Relaxed structures: SnGe

Films of SnGe with (0001) faces were cut to different thicknesses. Hydrogen caps every broken bond. The in-plane lattice was held at the bulk's, and all atoms relaxed.

SnGe (P63/mmc), relaxed in r2SCAN+D3(BJ) (our DFT code):
{"group": "P6_3/mmc", "cell": {"a": 4.308, "c": 14.136}, "sites": [["Ge", "4e", 0, 0, 0.0866], ["Sn", "4f", "1/3", "2/3", 0.1494]]}

SnGe (P63/mmc), relaxed in LDA (CP2K):
{"group": "P6_3/mmc", "cell": {"a": 4.25, "c": 13.913}, "sites": [["Ge", "4e", 0, 0, 0.0869], ["Sn", "4f", "1/3", "2/3", 0.1497]]}

The (0001) surface of SnGe (P63/mmc), 7.1 Å film, hydrogen-capped, relaxed in r2SCAN (our DFT code):
6
Lattice="4.3282 0 0 -2.1641 3.7483 0 0 0 20.7248" pbc="T T F"
H 0 2.499 6.568
Sn 0 2.499 8.295
Ge 0 0 9.14
Ge 0 0 11.585
Sn 2.164 1.249 12.43
H 2.164 1.249 14.157

The (0001) surface of SnGe (P63/mmc), 7.1 Å film, hydrogen-capped, relaxed in PBEsol (our DFT code):
6
Lattice="4.3206 0 0 -2.1603 3.7418 0 0 0 20.7248" pbc="T T F"
H 0 2.495 6.566
Sn 0 2.495 8.3
Ge 0 0 9.141
Ge 0 0 11.583
Sn 2.16 1.247 12.425
H 2.16 1.247 14.159

The (0001) surface of SnGe (P63/mmc), 7.1 Å film, hydrogen-capped, relaxed in r2SCAN+D3(BJ) (our DFT code):
6
Lattice="4.3084 0 0 -2.1542 3.7312 0 0 0 20.7248" pbc="T T F"
H 0 2.487 6.567
Sn 0 2.487 8.293
Ge 0 0 9.143
Ge 0 0 11.582
Sn 2.154 1.244 12.432
H 2.154 1.244 14.158

The (0001) surface of SnGe (P63/mmc), 7.1 Å film, hydrogen-capped, relaxed in LDA (CP2K):
6
Lattice="4.2496 0 0 -2.1248 3.6802 0 0 0 20.7248" pbc="T T F"
H 0 2.453 6.628
Sn 0 2.453 8.326
Ge 0 0 9.158
Ge 0 0 11.566
Sn 2.125 1.227 12.399
H 2.125 1.227 14.097

The (0001) surface of SnGe (P63/mmc), 14.1 Å film, hydrogen-capped, relaxed in r2SCAN+D3(BJ) (our DFT code):
10
Lattice="4.3084 0 0 -2.1542 3.7312 0 0 0 27.795" pbc="T T F"
H 0 2.487 6.57
Sn 0 2.487 8.297
Ge 0 0 9.147
Ge 0 0 11.591
Sn 2.154 1.244 12.478
Sn 2.154 1.244 15.317
Ge 0 0 16.204
Ge 0 0 18.648
Sn 0 2.487 19.498
H 0 2.487 21.225

The (0001) surface of SnGe (P63/mmc), 14.1 Å film, hydrogen-capped, relaxed in LDA (CP2K):
10
Lattice="4.2496 0 0 -2.1248 3.6802 0 0 0 27.795" pbc="T T F"
H 0 2.453 6.689
Sn 0 2.453 8.388
Ge 0 0 9.222
Ge 0 0 11.635
Sn 2.125 1.227 12.506
Sn 2.125 1.227 15.289
Ge 0 0 16.16
Ge 0 0 18.573
Sn 0 2.453 19.407
H 0 2.453 21.106

The (0001) surface of SnGe (P63/mmc), 21.2 Å film, hydrogen-capped, relaxed in r2SCAN (our DFT code):
14
Lattice="4.3282 0 0 -2.1641 3.7483 0 0 0 34.8652" pbc="T T F"
H 0 2.499 6.547
Sn 0 2.499 8.274
Ge 0 0 9.121
Ge 0 0 11.572
Sn 2.164 1.249 12.461
Sn 2.164 1.249 15.315
Ge 0 0 16.205
Ge 0 0 18.661
Sn 0 2.499 19.55
Sn 0 2.499 22.404
Ge 0 0 23.294
Ge 0 0 25.744
Sn 2.164 1.249 26.591
H 2.164 1.249 28.318

The (0001) surface of SnGe (P63/mmc), 21.2 Å film, hydrogen-capped, relaxed in PBEsol (our DFT code):
14
Lattice="4.3206 0 0 -2.1603 3.7418 0 0 0 34.8652" pbc="T T F"
H 0 2.495 6.569
Sn 0 2.495 8.305
Ge 0 0 9.147
Ge 0 0 11.595
Sn 2.16 1.247 12.478
Sn 2.16 1.247 15.32
Ge 0 0 16.206
Ge 0 0 18.659
Sn 0 2.495 19.545
Sn 0 2.495 22.387
Ge 0 0 23.27
Ge 0 0 25.718
Sn 2.16 1.247 26.56
H 2.16 1.247 28.296

The (0001) surface of SnGe (P63/mmc), 21.2 Å film, hydrogen-capped, relaxed in r2SCAN+D3(BJ) (our DFT code):
14
Lattice="4.3084 0 0 -2.1542 3.7312 0 0 0 34.8652" pbc="T T F"
H 0 2.487 6.573
Sn 0 2.487 8.3
Ge 0 0 9.15
Ge 0 0 11.594
Sn 2.154 1.244 12.482
Sn 2.154 1.244 15.322
Ge 0 0 16.209
Ge 0 0 18.656
Sn 0 2.487 19.543
Sn 0 2.487 22.383
Ge 0 0 23.271
Ge 0 0 25.715
Sn 2.154 1.244 26.565
H 2.154 1.244 28.292

The (0001) surface of SnGe (P63/mmc), 21.2 Å film, hydrogen-capped, relaxed in LDA (CP2K):
14
Lattice="4.2496 0 0 -2.1248 3.6802 0 0 0 34.8652" pbc="T T F"
H 0 2.453 6.749
Sn 0 2.453 8.448
Ge 0 0 9.282
Ge 0 0 11.695
Sn 2.125 1.227 12.566
Sn 2.125 1.227 15.351
Ge 0 0 16.224
Ge 0 0 18.641
Sn 0 2.453 19.514
Sn 0 2.453 22.299
Ge 0 0 23.17
Ge 0 0 25.584
Sn 2.125 1.227 26.418
H 2.125 1.227 28.116
